Relaxed structures: CaPdO3

In CaPdO3, every Ca atom was replaced by Mg, Sr or Ba. Each began in the structure of CaPdO3, and the atoms and the lattice relaxed within its symmetry.

CaPdO3 (P6322), relaxed in r2SCAN+D3(BJ) (our DFT code):
{"group": "P6_322", "cell": {"a": 5.394, "c": 5.303}, "sites": [["Ca", "2d", "1/3", "2/3", 0.75], ["O", "6g", 0, 0.2797, 0], ["Pd", "2b", 0, 0, 0.25]]}

CaPdO3 (P6322), relaxed in SCAN+rVV10 (VASP):
{"group": "P6_322", "cell": {"a": 5.407, "c": 5.306}, "sites": [["Ca", "2d", "1/3", "2/3", 0.75], ["O", "6g", 0, 0.2786, 0], ["Pd", "2b", 0, 0, 0.25]]}

MgPdO3 (P6322), relaxed in PBEsol (our DFT code):
{"group": "P6_322", "cell": {"a": 5.009, "c": 5.126}, "sites": [["Mg", "2d", "1/3", "2/3", 0.75], ["O", "6g", 0, 0.3072, 0], ["Pd", "2b", 0, 0, 0.25]]}

MgPdO3 (P6322), relaxed in r2SCAN+D3(BJ) (our DFT code):
{"group": "P6_322", "cell": {"a": 4.988, "c": 5.105}, "sites": [["Mg", "2d", "1/3", "2/3", 0.75], ["O", "6g", 0, 0.3098, 0], ["Pd", "2b", 0, 0, 0.25]]}

MgPdO3 (P6322), relaxed in SCAN+rVV10 (VASP):
{"group": "P6_322", "cell": {"a": 4.98, "c": 5.099}, "sites": [["Mg", "2d", "1/3", "2/3", 0.75], ["O", "6g", 0, 0.3104, 0], ["Pd", "2b", 0, 0, 0.25]]}

SrPdO3 (P6322), relaxed in r2SCAN (our DFT code):
{"group": "P6_322", "cell": {"a": 5.712, "c": 5.38}, "sites": [["O", "6g", 0, 0.2629, 0], ["Pd", "2b", 0, 0, 0.25], ["Sr", "2d", "1/3", "2/3", 0.75]]}

SrPdO3 (P6322), relaxed in r2SCAN+D3(BJ) (our DFT code):
{"group": "P6_322", "cell": {"a": 5.684, "c": 5.371}, "sites": [["O", "6g", 0, 0.2638, 0], ["Pd", "2b", 0, 0, 0.25], ["Sr", "2d", "1/3", "2/3", 0.75]]}

SrPdO3 (P6322), relaxed in SCAN+rVV10 (VASP):
{"group": "P6_322", "cell": {"a": 5.694, "c": 5.367}, "sites": [["O", "6g", 0, 0.2631, 0], ["Pd", "2b", 0, 0, 0.25], ["Sr", "2d", "1/3", "2/3", 0.75]]}

BaPdO3 (P6322), relaxed in r2SCAN (our DFT code):
{"group": "P6_322", "cell": {"a": 6.023, "c": 5.435}, "sites": [["Ba", "2d", "1/3", "2/3", 0.75], ["O", "6g", 0, 0.2482, 0], ["Pd", "2b", 0, 0, 0.25]]}

BaPdO3 (P6322), relaxed in r2SCAN+D3(BJ) (our DFT code):
{"group": "P6_322", "cell": {"a": 5.997, "c": 5.426}, "sites": [["Ba", "2d", "1/3", "2/3", 0.75], ["O", "6g", 0, 0.249, 0], ["Pd", "2b", 0, 0, 0.25]]}

BaPdO3 (P6322), relaxed in SCAN+rVV10 (VASP):
{"group": "P6_322", "cell": {"a": 5.99, "c": 5.421}, "sites": [["Ba", "2d", "1/3", "2/3", 0.75], ["O", "6g", 0, 0.2489, 0], ["Pd", "2b", 0, 0, 0.25]]}

BaPdO3 (P6322), held on the lattice of CaPdO3, relaxed in r2SCAN (our DFT code):
{"group": "P6_322", "cell": {"a": 5.423, "c": 5.312}, "sites": [["Ba", "2d", "1/3", "2/3", 0.75], ["O", "6g", 0, 0.2639, 0], ["Pd", "2b", 0, 0, 0.25]]}

BaPdO3 (P6322), held on the lattice of CaPdO3, relaxed in r2SCAN+D3(BJ) (our DFT code):
{"group": "P6_322", "cell": {"a": 5.394, "c": 5.303}, "sites": [["Ba", "2d", "1/3", "2/3", 0.75], ["O", "6g", 0, 0.2647, 0], ["Pd", "2b", 0, 0, 0.25]]}

BaPdO3 (P6322), held on the lattice of CaPdO3, relaxed in SCAN+rVV10 (VASP):
{"group": "P6_322", "cell": {"a": 5.408, "c": 5.304}, "sites": [["Ba", "2d", "1/3", "2/3", 0.75], ["O", "6g", 0, 0.2644, 0], ["Pd", "2b", 0, 0, 0.25]]}
